Relaxed structures: In5P4Sb

Films of In5P4Sb with (11-20) faces were cut to different thicknesses. Each has the bulk's composition, and bare surfaces. Indices refer to the conventional cell of the ordered crystal (R3m). On the cubic axes of the simpler crystal in which P and Sb aren't told apart, (11-20) is of the type {110}. The in-plane lattice was held at the bulk's, and all atoms relaxed.

The (11-20) surface of In5P4Sb (R3m), 4.2 Å film, relaxed in PBEsol (VASP):
20
Lattice="17.5751 -0.0003 0 -1.0239 7.2764 0 0 0 15.121" pbc="T T F"
Sb 4.281 1.644 5.9
P 11.551 0.255 6.346
P 14.633 3.063 6.348
P 7.452 4.694 6.342
P 0.12 5.891 6.324
In 6.654 2.45 7.187
In 13.797 0.882 7.286
In 16.871 3.716 7.298
In 9.696 5.344 7.275
In 2.352 6.623 7.251
In 17.382 0.078 7.823
In 10.208 1.706 7.846
In 13.285 4.52 7.835
In 2.864 2.985 7.87
In 6.142 6.088 7.934
P 7.964 1.055 8.779
P 0.632 2.253 8.797
P 11.039 3.893 8.775
P 14.121 6.701 8.773
Sb 3.769 5.282 9.221

The (11-20) surface of In5P4Sb (R3m), 6.4 Å film, relaxed in PBEsol (VASP):
30
Lattice="17.5751 -0.0003 0 -1.0239 7.2764 0 0 0 17.242" pbc="T T F"
Sb 4.101 1.935 5.979
P 11.397 0.39 6.337
P 14.445 3.255 6.341
P 7.401 4.762 6.328
P -0.173 6.145 6.328
In 2.255 6.659 6.732
In 13.792 0.892 6.921
In 6.74 2.382 6.875
In 16.838 3.761 6.925
In 9.788 5.285 6.914
P 7.993 0.974 8.621
In 10.559 1.314 8.621
P 0.575 2.34 8.621
In 3.158 2.56 8.621
P 11.057 3.862 8.621
In 13.61 4.194 8.621
Sb 3.795 5.292 8.621
In 6.607 5.674 8.621
P 14.054 6.748 8.621
In -0.959 7.07 8.621
In 13.792 0.892 10.321
In 16.838 3.761 10.317
In 9.788 5.285 10.328
In 6.74 2.382 10.367
In 2.255 6.659 10.51
P 11.397 0.39 10.905
P 14.445 3.255 10.901
P 7.401 4.762 10.914
P -0.173 6.145 10.914
Sb 4.101 1.935 11.263

The (11-20) surface of In5P4Sb (R3m), 8.5 Å film, relaxed in PBEsol (VASP):
40
Lattice="17.5751 -0.0003 0 -1.0239 7.2764 0 0 0 19.363" pbc="T T F"
Sb 4.153 1.888 5.777
P -0.174 6.136 6.328
P 11.44 0.368 6.356
P 14.417 3.247 6.36
P 7.388 4.777 6.36
In 2.23 6.734 6.812
In 6.663 2.431 6.987
In 13.782 0.92 7.099
In 16.764 3.804 7.07
In 9.733 5.33 7.087
In 3.045 2.699 8.26
In 10.49 1.395 8.492
In 13.525 4.266 8.526
In 6.491 5.78 8.525
In -0.977 7.14 8.532
P 7.954 1.042 8.671
P 0.531 2.39 8.668
P 10.996 3.909 8.733
Sb 3.708 5.364 8.713
P 14.057 6.779 8.725
P 11.508 0.271 10.63
Sb 4.22 1.726 10.65
P 14.569 3.141 10.638
P 7.442 4.68 10.692
P 0.019 6.028 10.695
In 14.037 0.628 10.837
In 7.003 2.142 10.838
In -0.465 3.501 10.831
In 9.978 5.034 10.87
In 2.533 6.337 11.103
In 17.276 0.166 12.293
In 10.245 1.691 12.276
In 13.27 4.559 12.264
In 6.151 6.069 12.376
In 2.742 3.095 12.551
P 7.9 1.139 13.003
P 0.338 2.498 13.035
P 10.928 4.006 13.007
P 13.905 6.885 13.003
Sb 3.641 5.526 13.585
